Trigonal Ba2Ca3Co9 from first principles

The starting structure is that of Ba2Ca3Al9 (R3m), with Al replaced by Co.

Method
VASP relaxed the atoms and the lattice in PBE, with PBE PAW potentials (Ca_pv, Co, Ba_sv_GW), a 520 eV cutoff, Gaussian smearing of 0.1 eV and 6×6×6 k-points along the computed cell's own vectors. The spins are collinear and spin–orbit coupling is left out, so no moment has an orbital part. An atom's moment is the part within a sphere round it, so the atoms' moments needn't add up to the cell's. In a test, such moments on V to Ni lay typically 0.2 to 0.4 μB from measured ordered moments. In a test, a search of spin orders like the one below ended with antiparallel spins for three in four known antiferromagnets, and with parallel ones for seven in eight ferromagnets.

Computing times, on virtual CPUs of a shared server
Method | k-points | Work | Runs | Total CPU time
PBE (VASP) | 6×6×6 | 1 cell of 14 atoms, relaxed | 8 | 33 h
A total includes any relaxation, mostly from another method's geometry, and further runs for band edges, spin states, other properties or references, whose cells and meshes can differ.

The PBE formation energy is against the pure elements, each relaxed by the same method, and has no fitted corrections. In a test on known compounds, such values lay typically 0.05 eV per atom from measured enthalpies, and over 0.18 in one case of ten.

Results
Net spin moment of the 14-atom cell: PBE gives 12.00 μB
Formation energy: PBE gives 0.217 eV/atom
Volume: PBE gives 18.88 Å³ per atom

In PBE the state given has parallel spins, and no gap or one of under 0.1 eV. Its spins started with sizes of 2.5 μB on Co. The crystal was first relaxed from a start with parallel spins, and two other patterns of signs were then tried at that geometry. The first state is the one given. The nearest other had antiparallel spins that cancel, and lay 6 meV per atom of Co above it. So small a difference leaves the true order open. The relaxation kept the symmetry of the atoms and their starting spins. Any distortions of under 0.02 Å were then averaged out.

As the formation energy is positive, the crystal is unstable against its elements in this method.

Structure
The crystal is trigonal, R3m (No. 160, hexagonal axes), with a = 5.200 Å, c = 33.863 Å. These and the sites are of the conventional cell, and the computed one has 14 atoms.

Element | Site | Position | Spin moment in PBE (μB)
Ca | 3a | 0, 0, 0.3154 | −0.23
Ca | 3a | 0, 0, 0.6836 | −0.24
Ca | 3a | 0, 0, 0.2224 | −0.15
Co | 3a | 0, 0, 0.1089 | 1.48
Co | 3a | 0, 0, 0.8898 | 1.54
Co | 9b | 0.0175, 0.5088, 0.2714 | 1.51
Co | 9b | 0.1743, 0.3486, 0.0593 | 1.46
Co | 3a | 0, 0, 0.9991 | 1.57
Ba | 3a | 0, 0, 0.5040 | −0.03
Ba | 3a | 0, 0, 0.7848 | −0.05